Relaxed structures: SiS2

Hydrostatic pressure was applied to SiS2. The atoms and the lattice relaxed at each pressure.

SiS2 (Ibam), at 2 GPa, relaxed in PBE+D3(BJ) (VASP):
{"group": "Ibam", "cell": {"a": 5.202, "b": 9.014, "c": 5.456}, "sites": [["S", "8j", 0.229, 0.1246, 0], ["Si", "4a", 0, 0, 0.25]]}

SiS2 (Ibam), at 4 GPa, relaxed in PBE+D3(BJ) (VASP):
{"group": "Ibam", "cell": {"a": 5.151, "b": 8.62, "c": 5.411}, "sites": [["S", "8j", 0.2353, 0.1278, 0], ["Si", "4a", 0, 0, 0.25]]}

SiS2 (Ibam), at 8 GPa, relaxed in PBE+D3(BJ) (VASP):
{"group": "Ibam", "cell": {"a": 5.123, "b": 8.039, "c": 5.352}, "sites": [["S", "8j", 0.2432, 0.1318, 0], ["Si", "4a", 0, 0, 0.25]]}
